Relaxed structures: RuNiCu2

Biaxial strain was applied to RuNiCu2 in the (100) plane. Positive strain is tensile. Indices refer to the conventional cell of the ordered crystal (Cm). The atoms and the rest of the lattice relaxed, so that the only stress is the imposed one.

RuNiCu2 (Cm), -2% biaxial strain in the (100) plane, spin-polarized, relaxed in PBE:
{"group": "Cm", "cell": {"a": 9.519, "b": 2.485, "c": 4.491, "beta": 115.57}, "sites": [["Cu", "2a", 0.1241, 0.5, 0.2875], ["Cu", "2a", 0.3726, 0.5, 0.2109], ["Ni", "2a", 0.1249, 0, 0.787], ["Ru", "2a", 0.3784, 0, 0.7145]]}

RuNiCu2 (Cm), -1% biaxial strain in the (100) plane, spin-polarized, relaxed in PBE:
{"group": "Cm", "cell": {"a": 9.476, "b": 2.51, "c": 4.537, "beta": 115.92}, "sites": [["Cu", "2a", 0.1241, 0.5, 0.2878], ["Cu", "2a", 0.3728, 0.5, 0.2107], ["Ni", "2a", 0.1249, 0, 0.7876], ["Ru", "2a", 0.3782, 0, 0.7139]]}

RuNiCu2 (Cm), +1% biaxial strain in the (100) plane, spin-polarized, relaxed in PBE:
{"group": "Cm", "cell": {"a": 9.396, "b": 2.561, "c": 4.628, "beta": 116.67}, "sites": [["Cu", "2a", 0.127, 0, 0.7894], ["Cu", "2a", 0.376, 0, 0.712], ["Ni", "2a", 0.375, 0.5, 0.2116], ["Ru", "2a", 0.122, 0.5, 0.287]]}

RuNiCu2 (Cm), +2% biaxial strain in the (100) plane, spin-polarized, relaxed in PBE:
{"group": "Cm", "cell": {"a": 9.357, "b": 2.586, "c": 4.674, "beta": 117.05}, "sites": [["Cu", "2a", 0.124, 0.5, 0.288], ["Cu", "2a", 0.3731, 0.5, 0.2106], ["Ni", "2a", 0.125, 0, 0.7886], ["Ru", "2a", 0.3779, 0, 0.7128]]}

RuNiCu2 (Cm), +2% biaxial strain in the (100) plane, other dimensions held, spin-polarized, relaxed in PBE:
{"group": "Cm", "cell": {"a": 9.472, "b": 2.586, "c": 4.674, "beta": 116.74}, "sites": [["Cu", "2a", 0.1245, 0.5, 0.2886], ["Cu", "2a", 0.3729, 0.5, 0.2102], ["Ni", "2a", 0.1244, 0, 0.7878], ["Ru", "2a", 0.3782, 0, 0.7134]]}
